Tb5NiBi3 (P-62m)

The starting structure is that of Gd5CuBi3 (Amm2), with Gd replaced by Tb, and Cu replaced by Ni.

VASP relaxed the atoms and the lattice in PBE, with PBE PAW potentials (Ni_pv, Tb_3, Bi), a 520 eV cutoff, Gaussian smearing of 0.1 eV and 4×3×3 k-points along the computed cell's own vectors. The spins are collinear and spin–orbit coupling is left out, so no moment has an orbital part. An atom's moment is the part within a sphere round it, so the atoms' moments needn't add up to the cell's.

Computing times, on virtual CPUs of a shared server
Method | k-points | Work | Runs | Total CPU time
PBE (VASP) | 4×3×3 | 1 cell of 18 atoms, relaxed | 12 | 6.1 h
A total includes any relaxation, mostly from another method's geometry, and further runs for band edges, spin states, other properties or references, whose cells and meshes can differ.

The 4f electrons of Tb are frozen in the core, as in Tb³⁺, so no computed moment includes theirs. By Hund's rules the free ion has 9 μB, from spin and orbit together, and a crystal's field can lower that. The PBE formation energy is against the pure elements, each relaxed by the same method, and has no fitted corrections. In a test on known compounds, such values lay typically 0.05 eV per atom from measured enthalpies, and over 0.18 in one case of ten. It doesn't show whether the crystal is stable against other compounds.

The crystal is hexagonal, P-62m (No. 189), with a = 9.341 Å, c = 6.446 Å. These and the sites are of the conventional cell, and the computed one has 18 atoms.

Element | Site | Position | Spin moment in PBE, without the 4f electrons of Tb (μB)
Ni | 2e | 0, 0, 0.2946 | 0.00
Tb | 3f | 0, 0.2305, 0 | 0.00
Tb | 3g | 0, 0.7453, 1/2 | 0.00
Tb | 4h | 1/3, 2/3, 0.2504 | 0.00
Bi | 3f | 0, 0.6025, 0 | 0.00
Bi | 3g | 0, 0.3880, 1/2 | 0.00

Net spin moment of the 18-atom cell, without the 4f electrons of Tb: PBE gives 0.00 μB
Formation energy: PBE gives −0.690 eV/atom
Volume: PBE gives 27.06 Å³ per atom

In PBE the state given has no atom with a moment of 0.1 μB or more, and no gap or one of under 0.1 eV. Its spins started with sizes of 1.5 μB on Ni. The crystal was first relaxed from a start with parallel spins, and one other pattern of signs was then tried at that geometry. That ended with much the same moments as the first. An order that wasn't tried may lie lower. The relaxation kept the symmetry of the atoms and their starting spins. Any distortions of under 0.02 Å were then averaged out. The crystal started in the space group Amm2 and ended in P-62m.